Crystal record: Ti3FeSi4 (R3)

Ti3FeSi4 was derived from Mn3FeSi4 (R3; itself made from MnSi by substitution) by replacing Mn by Ti.

Method
The geometry is from PBE (VASP, 500 eV cutoff) under symmetry constraints. Values from the machine-learned potential PET-OMat-S follow a separate relaxation.

Computing times, on virtual CPUs of a shared server
Method | k-points | One run
PBE (VASP) | 8×8×8 | 2.2 min on 4 CPUs
PET-OMat-S | n/a | under 1 s on 1 CPU
One run is the wall time to compute the 8-atom cell from scratch, at fixed geometry with those k-points, plus any analysis of its bands, orbitals and charges, which differs between methods.

A machine-learned potential finds that this structure, once disturbed, distorts and gains at least 49 meV per atom. The density of states is a broadened average over interpolated bands, and can be 20% or more from the value at the Fermi level itself. Bulk Ti3FeSi4 was computed with parallel spins. At its relaxed geometry under PBE, one antiparallel start ends about 20 meV per magnetic atom higher, and no other order was tried.

Properties
Formation energy (eV/atom): PBE gives −0.465, PET-OMat-S gives −0.476
Spin moment per atom (μB): PBE gives 0.09
Volume per atom (Å³): PBE gives 14.20, PET-OMat-S gives 14.20
Density of states at E_F (states/eV per atom): PBE gives 0.67

It has no band gap in PBE, and the states at the Fermi level are mainly Ti d and Fe d.

Stability
At 0 K, PET-OMat-S finds it unstable against strain.

Structure
data_Ti3FeSi4
_symmetry_space_group_name_H-M 'R3'
_symmetry_Int_Tables_number 146
_cell_length_a 6.936
_cell_length_b 6.936
_cell_length_c 8.179
_cell_angle_alpha 90
_cell_angle_beta 90
_cell_angle_gamma 120
loop_
_atom_site_label
_atom_site_fract_x
_atom_site_fract_y
_atom_site_fract_z
Si1 0.4523 0.0763 0.2103
Si2 0 0 0.3574
Ti1 0.2295 0.2617 0.1264
Fe1 0 0 0.6326